Relaxed structures: LaYIrGa

The outermost plane of Ga on both faces of a (010) film of LaYIrGa was replaced by Al, In or Sn. The film has 20 atoms in its cell. They relaxed, at the in-plane lattice that an earlier step gave it.

A (010) film of LaYIrGa, about 10 Å thick (on the ordered crystal's own axes), relaxed in PBEsol:
20
Lattice="4.3516 0 0 0 10.3218 0 0 0 21.3246" pbc="T T F"
La 0 5.396 6.436
Ga 2.176 9.089 6.426
Y 2.176 2.142 6.775
Ir 0 7.934 6.984
Ir 0 2.938 8.392
Ga 2.176 4.389 8.498
La 0 10.283 8.504
Y 2.176 7.319 8.822
Y 2.176 2.3 10.662
La 0 5.116 10.662
Ir 0 8.158 10.662
Ga 2.176 9.642 10.662
Y 2.176 7.319 12.503
Ga 2.176 4.389 12.827
La 0 10.283 12.821
Ir 0 2.938 12.932
Ir 0 7.934 14.34
Y 2.176 2.142 14.55
La 0 5.396 14.888
Ga 2.176 9.089 14.898

A (010) film of LaYIrGa, about 10 Å thick (on the ordered crystal's own axes), with Al for the outermost Ga, relaxed in PBEsol:
20
Lattice="4.3516 0 0 0 10.3218 0 0 0 21.4716" pbc="T T F"
Al 2.176 8.98 6.401
La 0 5.406 6.504
Y 2.176 2.17 6.839
Ir 0 7.95 7.069
Ir 0 2.948 8.466
Ga 2.176 4.398 8.574
La 0 10.296 8.559
Y 2.176 7.329 8.918
Y 2.176 2.306 10.736
La 0 5.117 10.736
Ir 0 8.16 10.736
Ga 2.176 9.662 10.736
Y 2.176 7.329 12.553
Ga 2.176 4.398 12.897
La 0 10.296 12.912
Ir 0 2.948 13.006
Ir 0 7.95 14.402
Y 2.176 2.17 14.633
La 0 5.406 14.967
Al 2.176 8.98 15.07

A (010) film of LaYIrGa, about 10 Å thick (on the ordered crystal's own axes), with In for the outermost Ga, relaxed in PBEsol:
20
Lattice="4.3516 0 0 0 10.3218 0 0 0 21.4716" pbc="T T F"
In 2.176 9.175 6.209
La 0 5.351 6.51
Y 2.176 2.196 6.86
Ir 0 7.833 7.099
Ir 0 2.922 8.514
Ga 2.176 4.39 8.611
La 0 10.272 8.566
Y 2.176 7.327 8.886
Y 2.176 2.283 10.736
La 0 5.157 10.736
Ir 0 8.182 10.736
Ga 2.176 9.641 10.736
Y 2.176 7.327 12.585
Ga 2.176 4.39 12.861
La 0 10.272 12.905
Ir 0 2.922 12.958
Ir 0 7.833 14.372
Y 2.176 2.196 14.612
La 0 5.351 14.962
In 2.176 9.175 15.263

A (010) film of LaYIrGa, about 10 Å thick (on the ordered crystal's own axes), with Sn for the outermost Ga, relaxed in PBEsol:
20
Lattice="4.3516 0 0 0 10.3218 0 0 0 21.4716" pbc="T T F"
Sn 2.176 9.159 6.177
La 0 5.356 6.486
Y 2.176 2.142 6.859
Ir 0 7.866 7.007
Ir 0 2.925 8.498
Ga 2.176 4.386 8.588
La 0 10.264 8.577
Y 2.176 7.357 8.849
Y 2.176 2.302 10.736
La 0 5.184 10.736
Ir 0 8.159 10.736
Ga 2.176 9.643 10.736
Y 2.176 7.357 12.622
Ga 2.176 4.386 12.883
La 0 10.264 12.894
Ir 0 2.925 12.973
Ir 0 7.866 14.465
Y 2.176 2.142 14.613
La 0 5.356 14.986
Sn 2.176 9.159 15.295
